Computed properties of Zn3CdSSe2Te (P1)

Zn3CdSSe2Te was modelled from Zn4SSe2Te (I-4; itself made from ZnSe by substitution) by replacing 25% of the Zn by Cd in an ordered pattern.

Method
PBEsol: plane-wave DFT (our DFT code), gave the structure
HSE06: hybrid DFT (VASP), at the PBEsol geometry
PET-OMat-S: machine-learned potential, relaxed for itself

Computing times, on virtual CPUs of a shared AMD EPYC server
Method | k-points | One run
PBEsol (our DFT code) | 6×6×6 | 2.4 min on 1 CPU
r2SCAN (our DFT code) | 6×6×6 | 2.5 min on 1 CPU
HSE06 (VASP) | 3×3×3 | not given
TPSSh (VASP) | 3×3×3 | not given
PET-OMat-S | n/a | under 1 s on 1 CPU
One run is the wall time to compute the 8-atom cell from scratch, at fixed geometry with those k-points, plus any analysis of its bands, orbitals and charges, which differs between methods.

Spin-orbit coupling is left out of the properties listed below, though the crystal holds Te. The formation energy's elemental references include the S8 molecule.

Structure
The crystal is triclinic (P1). Its primitive cell in POSCAR format:
Zn3CdSSe2Te
1.0
-2.8689 2.8821 5.7456
2.9102 -2.8916 5.7712
2.884 2.9068 -5.7504
S Cd Zn Se Te
1 1 3 2 1
Direct
0.0179 0.0198 0.0268
0.6522 0.6282 0.5154
0.3711 0.8877 0.0239
0.1144 0.1366 0.4832
0.8668 0.3478 0.9795
0.7561 0.2299 0.4993
0.4906 0.4925 0.9726
0.2309 0.7574 0.4993

Properties
Property | Method and value
Band gap (eV) | PBEsol gives 0.95, HSE06 gives 2.08
Formation energy (eV/atom) | PBEsol gives −0.589, PET-OMat-S gives −0.628
Volume per atom (Å³) | PBEsol gives 24.14, PET-OMat-S gives 25.57
Bulk modulus (GPa) | PBEsol gives 60, PET-OMat-S gives 51
Harmonic-mean electron mass (m_e) | PBEsol gives 0.093
Harmonic-mean hole mass (m_e) | PBEsol gives 0.22

In PBEsol the gap is direct; the valence edge is mainly Se p and Te p.

Stability
At 0 K, PBEsol finds no imaginary vibration at the zone centre. Its PBEsol energy of mixing from Zn4SSe2Te and Cd4SSe2Te in the I-4 structure is +6 meV/atom.